Relaxed structures: Y6Sb5Se

One point defect at a time was put into Y6Sb5Se: Y vacancy (site 2 of 2); N interstitial. The perfect cell has 36 atoms. Its lattice was held, and the atoms relaxed.

Y6Sb5Se (C2/m), relaxed in PBEsol:
{"group": "C2/m", "cell": {"a": 7.423, "b": 12.828, "c": 7.407, "beta": 109.5}, "sites": [["Sb", "2a", 0, 0, 0], ["Sb", "4g", 0, 0.3307, 0], ["Sb", "4h", 0, 0.1661, 0.5], ["Se", "2d", 0, 0.5, 0.5], ["Y", "4i", 0.2443, 0.5, 0.25], ["Y", "8j", 0.2456, 0.3363, 0.7459]]}

A neutral Y vacancy (site 2 of 2) in Y6Sb5Se (C2/m), 36-atom cell, relaxed in r2SCAN:
35
Lattice="1.255 -6.5092 7.0887 1.255 6.5092 7.0887 -10.0382 0 7.0907" pbc="T T T"
Sb -1.259 -2.167 3.546
Se -5.01 -0.009 3.554
Sb -1.255 2.159 3.554
Y 0.035 -4.335 5.317
Y -3.784 -2.149 5.31
Y 0.08 -0.018 5.32
Sb -2.511 0.006 7.081
Sb -2.499 4.317 7.098
Sb 1.251 6.496 7.094
Y -8.752 2.175 8.846
Y -8.722 -2.139 8.938
Y -1.237 -2.146 8.878
Y -5.077 -0.026 8.891
Y -1.232 2.127 8.883
Sb -3.78 -2.175 10.639
Se 0.002 0.003 10.643
Se -7.597 0.1 10.551
Sb -3.759 2.166 10.635
Sb -7.522 -4.321 10.66
Sb -7.513 4.338 10.659
Y -6.245 -6.459 12.411
Y -2.565 -4.347 12.384
Y 1.245 -2.148 12.382
Y -2.528 -0.033 12.407
Y -6.29 2.064 12.387
Sb -5.013 -4.321 14.173
Sb -8.762 -2.165 14.171
Sb -5.017 -0.036 14.168
Sb -8.776 2.197 14.187
Sb -1.258 2.172 14.168
Sb -5.033 4.312 14.162
Y -3.781 -2.158 15.93
Y -7.515 -0.009 15.941
Y -0.027 0.009 15.951
Y -3.776 2.144 15.989

A neutral Y vacancy (site 2 of 2) in Y6Sb5Se (C2/m), 36-atom cell, relaxed in PBEsol:
35
Lattice="1.2385 -6.4142 6.9818 1.2385 6.4142 6.9818 -9.8959 0 6.9819" pbc="T T T"
Sb -1.237 -2.131 3.495
Sb -1.238 2.127 3.496
Y 0.086 -0.01 5.236
Sb -2.478 -4.259 6.975
Sb -2.477 0.004 6.975
Sb -2.467 4.238 6.987
Sb 1.238 6.403 6.99
Y -5.024 -0.006 8.739
Y -8.623 2.123 8.734
Y -8.599 -2.098 8.802
Y -1.209 -2.102 8.752
Y -1.204 2.089 8.759
Se -7.468 0.071 10.414
Sb -7.381 -4.217 10.541
Sb -3.766 -2.144 10.483
Se 0.006 0.003 10.483
Sb -3.707 2.126 10.47
Sb -7.408 4.278 10.496
Se -3.705 6.405 10.474
Y -6.139 -6.381 12.223
Y -2.525 -4.301 12.184
Y 1.219 -2.105 12.188
Y -2.464 -0.032 12.212
Y -6.207 2.036 12.189
Y 1.257 2.127 12.209
Y -2.498 4.306 12.197
Sb -4.968 -4.198 13.921
Sb -8.596 -2.14 13.945
Sb -4.974 -0.088 13.917
Sb -8.648 2.177 13.975
Sb -4.956 4.233 13.951
Y -3.704 -2.111 15.716
Y -7.422 0.012 15.723
Y -0.039 0.004 15.71
Y -3.718 2.077 15.738

A neutral N interstitial in Y6Sb5Se (C2/m), 36-atom cell, relaxed in r2SCAN:
37
Lattice="1.255 -6.5092 7.0887 1.255 6.5092 7.0887 -10.0382 0 7.0907" pbc="T T T"
Sb -1.254 -2.096 3.599
Sb -1.243 2.176 3.575
Y -3.792 -2.117 5.323
Y 0.203 0.112 5.462
Sb 1.241 -6.482 7.091
Sb -2.521 -4.31 7.097
Sb 1.238 -2.288 7.1
Sb -2.482 0.032 7.102
Sb 0.98 2.616 7.257
Y -1.285 -6.495 8.875
Y -5.013 -4.355 8.887
Y -1.249 -2.146 8.867
Y -5.023 0.011 8.862
Y -8.761 2.159 8.904
Y -5.013 4.365 8.925
Y -8.711 -2.013 8.987
Y -1.424 2.193 9.014
Sb -3.762 -2.161 10.64
Se -7.458 0.008 10.578
Se -0.045 0.069 10.579
Se -3.771 -6.49 10.653
Sb -3.886 2.177 10.741
Y 1.163 -1.985 12.26
Y -6.26 -6.499 12.406
Y -2.523 -4.349 12.402
Y -6.274 -2.163 12.403
Y -2.486 0.017 12.409
Y 1.213 2.163 12.37
Y -6.501 2.081 12.555
N -8.057 0.906 13.616
Sb -5.018 -4.316 14.188
Sb -1.266 -2.159 14.187
Sb -4.924 -0.032 14.191
Sb -5.043 4.334 14.188
Y -7.618 0.138 15.666
Sb -6.307 -2.122 17.71
Sb -6.299 2.167 17.702

A neutral N interstitial in Y6Sb5Se (C2/m), 36-atom cell, relaxed in PBEsol:
37
Lattice="1.2385 -6.4142 6.9818 1.2385 6.4142 6.9818 -9.8959 0 6.9819" pbc="T T T"
Sb -1.233 -2.063 3.542
Sb -1.229 2.136 3.518
Y -3.744 -2.072 5.229
Y -7.388 0.018 5.236
Y 0.199 0.103 5.368
Sb 1.227 -6.395 6.981
Sb -2.486 -4.233 6.988
Sb 1.218 -2.271 6.998
Sb -2.445 0.035 6.988
Sb -2.478 4.269 6.981
Sb 0.963 2.575 7.145
Y -1.226 -2.1 8.743
Y -4.961 0.018 8.724
Y -4.935 -4.3 8.762
Y -8.627 2.111 8.781
Y -4.923 4.317 8.796
Y -8.581 -1.977 8.854
Y -1.406 2.152 8.891
Se -7.348 0.017 10.421
Se -0.037 0.069 10.41
Se -3.715 -6.393 10.486
Sb -3.713 -2.12 10.479
Sb -3.843 2.144 10.59
Y 1.146 -1.953 12.062
Y -2.5 -4.296 12.198
Y -6.2 -2.105 12.208
Y -2.429 0.016 12.217
Y 1.188 2.117 12.176
Y -6.414 2.059 12.361
N -7.923 0.851 13.415
Sb -4.947 -4.231 13.974
Sb -4.852 -0.027 13.974
Sb -4.967 4.263 13.972
Y -7.524 0.127 15.464
Y -0.043 0.011 15.718
Sb -6.208 -2.082 17.437
Sb -6.209 2.136 17.439
